Relaxed structures: InGa4AlP6

In InGa4AlP6, one Ga atom in 8 (site 1 of 2) was replaced by Si, Cd or Pb. All runs used one cell of 24 atoms, in which the atoms and the lattice relaxed.

InGa4AlP6 (R3), relaxed in r2SCAN:
{"group": "R3", "cell": {"a": 6.753, "c": 19.282}, "sites": [["Al", "3a", 0, 0, 0.5018], ["Ga", "3a", 0, 0, 0.1647], ["Ga", "9b", 0.0006, 0.3293, 0.3332], ["In", "3a", 0, 0, 0.8337], ["P", "3a", 0, 0, 0.0402], ["P", "3a", 0, 0, 0.3777], ["P", "3a", 0, 0, 0.7031], ["P", "9b", 0.0032, 0.3535, 0.877]]}

Si substituting for Ga (site 1 of 2) in InGa4AlP6 (R3), 1 in 8, relaxed in r2SCAN:
24
Lattice="3.3807 5.8555 0 3.3807 -5.8555 0 0 -3.9037 -12.7476" pbc="T T T"
P 2.434 -3.833 -10.36
P 5.483 -1.831 -10.36
P 2.224 -0.192 -10.36
Al 3.381 -5.856 -9.561
In 3.381 1.952 -9.579
Si 3.381 -1.952 -9.531
P 3.381 -5.856 -7.214
P 3.381 -1.952 -7.229
P 3.381 1.952 -7.073
Ga 2.261 -3.936 -6.397
Ga 5.659 -1.93 -6.397
Ga 2.222 0.01 -6.397
P 2.217 -4.012 -4.028
P 5.747 -1.93 -4.028
P 2.179 0.086 -4.028
Al 3.381 1.952 -3.254
In 3.381 -1.952 -3.163
Ga 3.381 -5.856 -3.147
P 3.381 1.952 -0.868
P 3.381 -5.856 -0.731
P 3.381 -1.952 -0.639
Ga 2.281 0.044 -0.006
Ga 5.583 1.953 -0.006
Ga 2.278 3.859 -0.006

Si substituting for Ga (site 1 of 2) in InGa4AlP6 (R3), 1 in 8, relaxed in PBEsol:
24
Lattice="3.3714 5.8395 0 3.3714 -5.8395 0 0 -3.893 -12.7026" pbc="T T T"
P 2.419 -3.82 -10.327
P 5.47 -1.835 -10.327
P 2.225 -0.185 -10.327
Al 3.371 -5.839 -9.535
Si 3.371 -1.946 -9.494
In 3.371 1.946 -9.536
P 3.371 -5.839 -7.19
P 3.371 -1.946 -7.198
P 3.371 1.946 -7.038
Ga 2.259 -3.924 -6.376
Ga 5.64 -1.921 -6.376
Ga 2.215 0.005 -6.376
P 2.218 -3.999 -4.014
P 5.726 -1.92 -4.014
P 2.171 0.079 -4.014
Al 3.371 1.946 -3.253
Ga 3.371 -5.839 -3.131
In 3.371 -1.946 -3.144
P 3.371 1.946 -0.87
P 3.371 -5.839 -0.729
P 3.371 -1.946 -0.628
Ga 2.272 0.047 -0.01
Ga 5.566 1.944 -0.01
Ga 2.276 3.848 -0.01

Cd substituting for Ga (site 1 of 2) in InGa4AlP6 (R3), 1 in 8, relaxed in r2SCAN:
24
Lattice="3.3818 5.8574 0 3.3818 -5.8574 0 0 -3.9049 -13.0285" pbc="T T T"
P 2.326 -3.981 -10.71
P 5.666 -1.853 -10.71
P 2.153 -0.024 -10.71
Al 3.382 -5.857 -9.786
In 3.382 1.952 -9.772
Cd 3.382 -1.952 -9.644
P 3.382 -5.857 -7.372
P 3.382 1.952 -7.238
P 3.382 -1.952 -7.137
Ga 2.259 -3.937 -6.471
Ga 5.662 -1.933 -6.471
Ga 2.225 0.013 -6.471
P 2.189 -4.042 -4.097
P 5.788 -1.941 -4.097
P 2.169 0.125 -4.097
In 3.382 -1.952 -3.323
Ga 3.382 -5.857 -3.216
Al 3.382 1.952 -3.243
P 3.382 -5.857 -0.828
P 3.382 -1.952 -0.796
P 3.382 1.952 -0.842
Ga 2.259 -3.895 -0.025
Ga 5.625 -1.954 -0.025
Ga 2.261 -0.009 -0.025

Cd substituting for Ga (site 1 of 2) in InGa4AlP6 (R3), 1 in 8, relaxed in PBEsol:
24
Lattice="3.3693 5.8358 0 3.3693 -5.8358 0 0 -3.8905 -12.9848" pbc="T T T"
P 2.322 -3.953 -10.669
P 5.632 -1.849 -10.669
P 2.154 -0.034 -10.669
Al 3.369 -5.836 -9.752
In 3.369 1.945 -9.741
Cd 3.369 -1.945 -9.61
P 3.369 -5.836 -7.346
P 3.369 1.945 -7.216
P 3.369 -1.945 -7.124
Ga 2.251 -3.922 -6.453
Ga 5.64 -1.925 -6.453
Ga 2.217 0.011 -6.453
P 2.184 -4.025 -4.086
P 5.763 -1.932 -4.086
P 2.16 0.121 -4.086
In 3.369 -1.945 -3.311
Ga 3.369 -5.836 -3.2
Al 3.369 1.945 -3.231
P 3.369 -5.836 -0.822
P 3.369 -1.945 -0.792
P 3.369 1.945 -0.837
Ga 2.249 -3.882 -0.024
Ga 5.606 -1.947 -0.024
Ga 2.252 -0.007 -0.024

Pb substituting for Ga (site 1 of 2) in InGa4AlP6 (R3), 1 in 8, spin-polarized, relaxed in r2SCAN:
24
Lattice="3.4113 5.9085 0 3.4113 -5.9085 0 0 -3.939 -13.0667" pbc="T T T"
P 2.273 -4.126 -10.783
P 5.848 -1.877 -10.783
P 2.112 0.095 -10.783
Al 3.411 -5.908 -9.832
In 3.411 1.969 -9.774
Pb 3.411 -1.969 -9.747
P 3.411 -5.908 -7.392
P 3.411 1.969 -7.236
P 3.411 -1.969 -7.006
Ga 2.264 -3.999 -6.456
Ga 5.743 -1.948 -6.456
Ga 2.227 0.039 -6.456
P 2.2 -4.085 -4.083
P 5.849 -1.96 -4.083
P 2.184 0.137 -4.083
In 3.411 -1.969 -3.362
Ga 3.411 -5.908 -3.223
Al 3.411 1.969 -3.229
P 3.411 -5.908 -0.844
P 3.411 -1.969 -0.824
P 3.411 1.969 -0.82
Ga 2.299 -3.928 -0.074
Ga 5.664 -1.953 -0.074
Ga 2.271 -0.027 -0.074

Pb substituting for Ga (site 1 of 2) in InGa4AlP6 (R3), 1 in 8, spin-polarized, relaxed in PBEsol:
24
Lattice="3.4026 5.8935 0 3.4026 -5.8935 0 0 -3.929 -13.0006" pbc="T T T"
P 2.274 -4.108 -10.723
P 5.824 -1.87 -10.723
P 2.11 0.085 -10.723
Al 3.403 -5.893 -9.771
Pb 3.403 -1.965 -9.684
In 3.403 1.965 -9.73
P 3.403 -5.893 -7.349
P 3.403 1.965 -7.203
P 3.403 -1.965 -6.964
Ga 2.256 -3.991 -6.43
Ga 5.731 -1.944 -6.43
Ga 2.22 0.042 -6.43
P 2.198 -4.074 -4.065
P 5.832 -1.953 -4.065
P 2.178 0.134 -4.065
In 3.403 -1.964 -3.356
Ga 3.403 -5.893 -3.203
Al 3.403 1.965 -3.215
P 3.403 -5.893 -0.831
P 3.403 -1.965 -0.824
P 3.403 1.965 -0.813
Ga 2.29 -3.917 -0.078
Ga 5.65 -1.952 -0.078
Ga 2.268 -0.025 -0.078
